Relaxed structures: CdV2O6

Biaxial strain was applied to CdV2O6 in the (010) plane. Positive strain is tensile. The atoms and the rest of the lattice relaxed, so that the only stress is the imposed one.

CdV2O6 (C2/m), +1% biaxial strain in the (010) plane, relaxed in PBEsol (Quantum ESPRESSO):
{"group": "C2/m", "cell": {"a": 9.471, "b": 3.518, "c": 7.02, "beta": 113.22}, "sites": [["Cd", "2a", 0, 0, 0], ["O", "4i", 0.0294, 0, 0.6967], ["O", "4i", 0.1656, 0.5, 0.1322], ["O", "4i", 0.193, 0.5, 0.5607], ["V", "4i", 0.184, 0, 0.6364]]}

CdV2O6 (C2/m), +2% biaxial strain in the (010) plane, relaxed in PBEsol (Quantum ESPRESSO):
{"group": "C2/m", "cell": {"a": 9.564, "b": 3.496, "c": 7.09, "beta": 113.22}, "sites": [["Cd", "2a", 0, 0, 0], ["O", "4i", 0.0334, 0, 0.6997], ["O", "4i", 0.1644, 0.5, 0.1334], ["O", "4i", 0.1925, 0.5, 0.5597], ["V", "4i", 0.1853, 0, 0.6386]]}

CdV2O6 (C2/m), +3% biaxial strain in the (010) plane, relaxed in PBEsol (Quantum ESPRESSO):
{"group": "C2/m", "cell": {"a": 9.658, "b": 3.476, "c": 7.159, "beta": 113.22}, "sites": [["Cd", "2a", 0, 0, 0], ["O", "4i", 0.0379, 0, 0.7032], ["O", "4i", 0.1628, 0.5, 0.1344], ["O", "4i", 0.192, 0.5, 0.5588], ["V", "4i", 0.1869, 0, 0.641]]}

CdV2O6 (C2/m), +3% biaxial strain in the (010) plane, other dimensions held, relaxed in PBEsol (Quantum ESPRESSO):
{"group": "C2/m", "cell": {"a": 9.658, "b": 3.54, "c": 7.159, "beta": 113.22}, "sites": [["Cd", "2a", 0, 0, 0], ["O", "4i", 0.0416, 0, 0.7037], ["O", "4i", 0.1592, 0.5, 0.1347], ["O", "4i", 0.1968, 0.5, 0.5636], ["V", "4i", 0.1905, 0, 0.641]]}
